Ru3RhAl4 (P4/mmm)

The starting structure is a calculated one from the Alexandria database (agm005922387).

We optimised the atoms and lattice with plane-wave r2SCAN in our DFT code, keeping the symmetry. We then ran the hybrid HSE06 (our DFT code) on the result. For comparison we relaxed it with PBEsol (our DFT code) and the machine-learned potential MACE-MPA-0.

Computing times, on virtual CPUs of a shared AMD EPYC server
Method | k-points | One run
r2SCAN (our DFT code) | 12×12×3 | 41 s on 1 CPU
r2SCAN (VASP) | 12×12×3 | not given
PBEsol (our DFT code) | 12×12×3 | 20 s on 1 CPU
r2SCAN+SOC (our DFT code) | 12×12×3 | 67 s on 1 CPU
HSE06 (our DFT code) | 11×11×3 | 40 s on 4 CPUs
MACE-MPA-0 | n/a | under 1 s on 1 CPU
One run is the wall time to compute the 8-atom cell from scratch, at fixed geometry with those k-points, plus any analysis of its bands, orbitals and charges, which differs between methods.

HSE06 tends to make a metal's bands too wide and its moments too large, so a GGA is often nearer to measurement. The density of states is a broadened average over interpolated bands, and can be 20% or more from the value at the Fermi level itself.

Formation energy (eV/atom): r2SCAN gives −0.851, PBEsol gives −0.765, MACE-MPA-0 gives −0.789
Volume per atom (Å³): r2SCAN gives 13.24, PBEsol gives 13.15, MACE-MPA-0 gives 13.59
Bulk modulus (GPa): PBEsol gives 218, MACE-MPA-0 gives 195
Density of states at E_F (states/eV per atom): r2SCAN gives 0.59, HSE06 gives 0.47, PBEsol gives 0.61
Shear modulus (GPa): PBEsol gives 115, MACE-MPA-0 gives 125
Debye temperature from elasticity (K): PBEsol gives 530, MACE-MPA-0 gives 551
Highest phonon at Γ (cm⁻¹): PBEsol gives 371, MACE-MPA-0 gives 342

It has no band gap in r2SCAN, and the states at the Fermi level are mainly Ru d. It has none in HSE06 either.

At 0 K, PBEsol finds no imaginary vibration at the zone centre.

data_Ru3RhAl4
_symmetry_space_group_name_H-M 'P4/mmm'
_symmetry_Int_Tables_number 123
_cell_length_a 2.978
_cell_length_b 2.978
_cell_length_c 11.938
_cell_angle_alpha 90
_cell_angle_beta 90
_cell_angle_gamma 90
loop_
_atom_site_label
_atom_site_fract_x
_atom_site_fract_y
_atom_site_fract_z
Al1 0.5 0.5 0.1244
Al2 0.5 0.5 0.372
Ru1 0 0 0
Ru2 0 0 0.25
Rh1 0 0 0.5